Relaxed structures: WVS2Se2

Biaxial strain was applied to WVS2Se2 in the (0001) plane. Positive strain is tensile. The atoms and the rest of the lattice relaxed, so that the only stress is the imposed one.

WVS2Se2 (P3m1), +1% biaxial strain in the (0001) plane, spin-polarized, relaxed in PBE+D3(BJ) (VASP):
{"group": "P3m1", "cell": {"a": 3.247, "c": 12.142}, "sites": [["S", "1a", 0, 0, 0.6208], ["S", "1c", "2/3", "1/3", 0.1262], ["Se", "1a", 0, 0, 0.8872], ["Se", "1c", "2/3", "1/3", 0.3775], ["V", "1a", 0, 0, 0.242], ["W", "1c", "2/3", "1/3", 0.7463]]}

WVS2Se2 (P3m1), +2% biaxial strain in the (0001) plane, spin-polarized, relaxed in PBE+D3(BJ) (VASP):
{"group": "P3m1", "cell": {"a": 3.279, "c": 12.097}, "sites": [["S", "1a", 0, 0, 0.6212], ["S", "1c", "2/3", "1/3", 0.1266], ["Se", "1a", 0, 0, 0.8867], ["Se", "1c", "2/3", "1/3", 0.3773], ["V", "1a", 0, 0, 0.2421], ["W", "1c", "2/3", "1/3", 0.7461]]}

WVS2Se2 (P3m1), +3% biaxial strain in the (0001) plane, spin-polarized, relaxed in PBE+D3(BJ) (VASP):
{"group": "P3m1", "cell": {"a": 3.311, "c": 12.052}, "sites": [["S", "1a", 0, 0, 0.6215], ["S", "1c", "2/3", "1/3", 0.127], ["Se", "1a", 0, 0, 0.8862], ["Se", "1c", "2/3", "1/3", 0.3772], ["V", "1a", 0, 0, 0.2421], ["W", "1c", "2/3", "1/3", 0.746]]}

WVS2Se2 (P3m1), +3% biaxial strain in the (0001) plane, other dimensions held, spin-polarized, relaxed in PBE+D3(BJ) (VASP):
{"group": "P3m1", "cell": {"a": 3.311, "c": 12.186}, "sites": [["S", "1a", 0, 0, 0.623], ["S", "1c", "2/3", "1/3", 0.1278], ["Se", "1a", 0, 0, 0.8851], ["Se", "1c", "2/3", "1/3", 0.3758], ["V", "1a", 0, 0, 0.2419], ["W", "1c", "2/3", "1/3", 0.7463]]}
